Relaxed structures: Ti7C2N5

The C and N atoms of Ti7C2N5 were arranged in different patterns on the sites that they share. All patterns used one cell of 14 atoms with 7 of these sites, and the atoms and the lattice relaxed.

Ti7C2N5 (C2/m), C2/m order with 52% unlike pairs, relaxed in PBEsol (GPAW):
{"group": "C2/m", "cell": {"a": 9.492, "b": 4.225, "c": 6.696, "beta": 98.07}, "sites": [["C", "4i", 0.0717, 0, 0.7141], ["N", "2b", 0, 0.5, 0], ["N", "4i", 0.1425, 0.5, 0.4277], ["N", "4i", 0.2146, 0, 0.1417], ["Ti", "2a", 0, 0, 0], ["Ti", "4i", 0.0726, 0.5, 0.7152], ["Ti", "4i", 0.1406, 0, 0.4276], ["Ti", "4i", 0.2174, 0.5, 0.1459]]}

Ti7C2N5 (C2/m), C2/m order with 48% unlike pairs, relaxed in PBEsol (GPAW):
{"group": "C2/m", "cell": {"a": 9.478, "b": 4.226, "c": 6.705, "beta": 98.16}, "sites": [["C", "4i", 0.2148, 0.5, 0.1445], ["N", "2a", 0, 0, 0], ["N", "4i", 0.0708, 0.5, 0.713], ["N", "4i", 0.1427, 0, 0.4309], ["Ti", "2b", 0, 0.5, 0], ["Ti", "4i", 0.0718, 0, 0.7171], ["Ti", "4i", 0.143, 0.5, 0.4254], ["Ti", "4i", 0.2153, 0, 0.1421]]}

Ti7C2N5 (C2/m), C2/m order with 43% unlike pairs, relaxed in PBEsol (GPAW):
{"group": "C2/m", "cell": {"a": 9.482, "b": 4.225, "c": 6.706, "beta": 98.1}, "sites": [["C", "4i", 0.1425, 0, 0.9275], ["N", "2c", 0, 0, 0.5], ["N", "4i", 0.0726, 0.5, 0.2179], ["N", "4i", 0.2131, 0.5, 0.6409], ["Ti", "2d", 0, 0.5, 0.5], ["Ti", "4i", 0.0716, 0, 0.2112], ["Ti", "4i", 0.1436, 0.5, 0.9308], ["Ti", "4i", 0.2109, 0, 0.6449]]}
